Relaxed structures: YAgSe2

Films of YAgSe2 with (11-20) faces were cut to different thicknesses. Each has the bulk's composition, and bare surfaces. Indices refer to the conventional cell of the ordered crystal (P3m1). The in-plane lattice was held at the bulk's, and all atoms relaxed.

The (11-20) surface of YAgSe2 (P3m1), 4.1 Å film, relaxed in LDA (VASP):
8
Lattice="6.6019 0 0 0 7.1673 0 0 0 15.069" pbc="T T F"
Se 4.942 3.082 6.199
Se 1.836 6.152 6.357
Ag 0.458 4.089 7.144
Y 3.499 1.011 7.21
Ag 0.458 0.505 7.925
Y 3.499 4.594 7.859
Se 1.836 2.569 8.712
Se 4.942 6.666 8.87

The (11-20) surface of YAgSe2 (P3m1), 6.2 Å film, relaxed in LDA (VASP):
12
Lattice="6.6019 0 0 0 7.1673 0 0 0 17.138" pbc="T T F"
Se 4.764 3.338 6.406
Se 2.067 5.915 6.37
Y 3.385 1.095 6.766
Ag 0.3 4.322 7.148
Se 1.705 2.287 8.569
Y 3.483 4.64 8.569
Ag 0.988 6.858 8.569
Se 4.998 7.047 8.569
Ag 0.3 4.322 9.99
Y 3.385 1.095 10.372
Se 4.764 3.338 10.732
Se 2.067 5.915 10.768

The (11-20) surface of YAgSe2 (P3m1), 8.3 Å film, relaxed in LDA (VASP):
16
Lattice="6.6019 0 0 0 7.1673 0 0 0 19.2071" pbc="T T F"
Se 2.015 6.019 6.279
Se 4.811 3.355 6.38
Y 3.427 1.126 6.939
Ag 0.415 4.24 7.181
Y 3.417 4.688 8.319
Ag 0.785 7.005 8.278
Se 1.702 2.363 8.614
Se 4.898 7.039 8.771
Se 4.898 3.455 10.436
Se 1.702 5.947 10.593
Y 3.417 1.105 10.888
Ag 0.785 3.421 10.929
Ag 0.415 0.657 12.026
Y 3.427 4.71 12.268
Se 4.811 6.939 12.827
Se 2.015 2.436 12.928
